Relaxed structures: WMoSe3Te

One point defect at a time was put into WMoSe3Te: Se vacancy (site 2 of 6); Se vacancy (site 3 of 6); W vacancy (next to 6 Se). The perfect cell has 36 atoms. Its lattice was held, and the atoms relaxed.

A neutral Se vacancy (site 2 of 6) in WMoSe3Te (P3m1), 36-atom cell, relaxed in PBE+D3(BJ) (VASP):
{"group": "P31m", "cell": {"a": 5.772, "c": 26.005}, "sites": [["Mo", "3c", 0, 0.3333, 0.8725], ["Mo", "3c", 0, 0.3512, 0.3704], ["Se", "1a", 0, 0, 0.8088], ["Se", "1a", 0, 0, 0.9362], ["Se", "2b", "1/3", "2/3", 0.3061], ["Se", "2b", "1/3", "2/3", 0.8088], ["Se", "2b", "1/3", "2/3", 0.9362], ["Se", "3c", 0, 0.3324, 0.5646], ["Se", "3c", 0, 0.3331, 0.1925], ["Se", "3c", 0, 0.3337, 0.6929], ["Te", "1a", 0, 0, 0.4375], ["Te", "2b", "1/3", "2/3", 0.4447], ["Te", "3c", 0, 0.3333, 0.0555], ["W", "1a", 0, 0, 0.1289], ["W", "1a", 0, 0, 0.629], ["W", "2b", "1/3", "2/3", 0.1289], ["W", "2b", "1/3", "2/3", 0.6287]]}

A neutral Se vacancy (site 3 of 6) in WMoSe3Te (P3m1), 36-atom cell, relaxed in PBE+D3(BJ) (VASP):
{"group": "P31m", "cell": {"a": 5.772, "c": 26.005}, "sites": [["Mo", "3c", 0, 0.3333, 0.3701], ["Mo", "3c", 0, 0.3353, 0.8725], ["Se", "1a", 0, 0, 0.307], ["Se", "1a", 0, 0, 0.8112], ["Se", "2b", "1/3", "2/3", 0.307], ["Se", "2b", "1/3", "2/3", 0.8086], ["Se", "2b", "1/3", "2/3", 0.9365], ["Se", "3c", 0, 0.333, 0.6921], ["Se", "3c", 0, 0.3335, 0.5638], ["Se", "3c", 0, 0.3336, 0.1928], ["Te", "1a", 0, 0, 0.443], ["Te", "2b", "1/3", "2/3", 0.443], ["Te", "3c", 0, 0.3324, 0.0557], ["W", "1a", 0, 0, 0.1294], ["W", "1a", 0, 0, 0.6278], ["W", "2b", "1/3", "2/3", 0.1292], ["W", "2b", "1/3", "2/3", 0.6279]]}

A neutral W vacancy (next to 6 Se) in WMoSe3Te (P3m1), 36-atom cell, spin-polarized, relaxed in PBE+D3(BJ) (VASP):
{"group": "P31m", "cell": {"a": 5.772, "c": 26.005}, "sites": [["Mo", "3c", 0, 0.334, 0.8713], ["Mo", "3c", 0, 0.3341, 0.371], ["Se", "1a", 0, 0, 0.3084], ["Se", "1a", 0, 0, 0.8076], ["Se", "1a", 0, 0, 0.9349], ["Se", "2b", "1/3", "2/3", 0.3082], ["Se", "2b", "1/3", "2/3", 0.8073], ["Se", "2b", "1/3", "2/3", 0.9351], ["Se", "3c", 0, 0.3333, 0.1936], ["Se", "3c", 0, 0.3373, 0.564], ["Se", "3c", 0, 0.3392, 0.6904], ["Te", "1a", 0, 0, 0.4443], ["Te", "2b", "1/3", "2/3", 0.4447], ["Te", "3c", 0, 0.3333, 0.0566], ["W", "1a", 0, 0, 0.1302], ["W", "2b", "1/3", "2/3", 0.1302], ["W", "2b", "1/3", "2/3", 0.627]]}
